Relaxed structures: In4Te2SeS

A uniaxial stress strained a sheet of In4Te2SeS along a shortest lattice vector. Positive strain is tensile. The atoms and the rest of the lattice relaxed, so that the only stress is the imposed one.

A sheet of In4Te2SeS, relaxed in PBE (GPAW):
8
Lattice="4.1831 0 0 0 7.2357 0 0 0 18.4943" pbc="T T F"
Se 2.092 3.613 6.483
S 0 7.23 6.663
In 0 2.378 7.691
In 2.092 6.053 7.696
In 0 2.405 10.505
In 2.092 6.034 10.513
Te 2.092 3.615 11.982
Te 0 7.233 11.997

A sheet of In4Te2SeS, -1.5% uniaxial strain along a shortest lattice vector, relaxed in PBE (GPAW):
8
Lattice="4.1201 0 0 0 7.2627 0 0 0 18.4943" pbc="T T F"
Se 2.06 3.637 6.471
S 0 0.005 6.649
In 0 2.386 7.694
In 2.06 6.074 7.696
In 0 2.4 10.506
In 2.06 6.043 10.511
Te 0 0.002 12.009
Te 2.06 3.634 11.994

A sheet of In4Te2SeS, -0.75% uniaxial strain along a shortest lattice vector, relaxed in PBE (GPAW):
8
Lattice="4.1515 0 0 0 7.2492 0 0 0 18.4943" pbc="T T F"
Se 2.076 3.625 6.477
S 0 0 6.656
In 0 2.382 7.693
In 2.076 6.063 7.696
In 0 2.402 10.506
In 2.076 6.038 10.512
Te 0 0 12.003
Te 2.076 3.625 11.988

A sheet of In4Te2SeS, +0.75% uniaxial strain along a shortest lattice vector, relaxed in PBE (GPAW):
8
Lattice="4.2142 0 0 0 7.222 0 0 0 18.4943" pbc="T T F"
Se 2.107 3.601 6.489
S 0 7.211 6.67
In 0 2.374 7.69
In 2.107 6.042 7.696
In 0 2.407 10.505
In 2.107 6.029 10.513
Te 2.107 3.605 11.976
Te 0 7.217 11.991

A sheet of In4Te2SeS, +1.5% uniaxial strain along a shortest lattice vector, relaxed in PBE (GPAW):
8
Lattice="4.2456 0 0 0 7.2081 0 0 0 18.4943" pbc="T T F"
Se 2.123 3.589 6.495
S 0 7.192 6.677
In 0 2.37 7.689
In 2.123 6.031 7.695
In 0 2.41 10.505
In 2.123 6.025 10.514
Te 2.123 3.596 11.97
Te 0 7.201 11.985

A sheet of In4Te2SeS, +1.5% uniaxial strain along a shortest lattice vector, other dimensions held, relaxed in PBE (GPAW):
8
Lattice="4.2456 0 0 0 7.236 0 0 0 18.4943" pbc="T T F"
Se 2.123 3.605 6.5
S 0 7.222 6.681
In 0 2.378 7.689
In 2.123 6.054 7.695
In 0 2.416 10.505
In 2.123 6.046 10.514
Te 2.123 3.611 11.965
Te 0 7.23 11.981
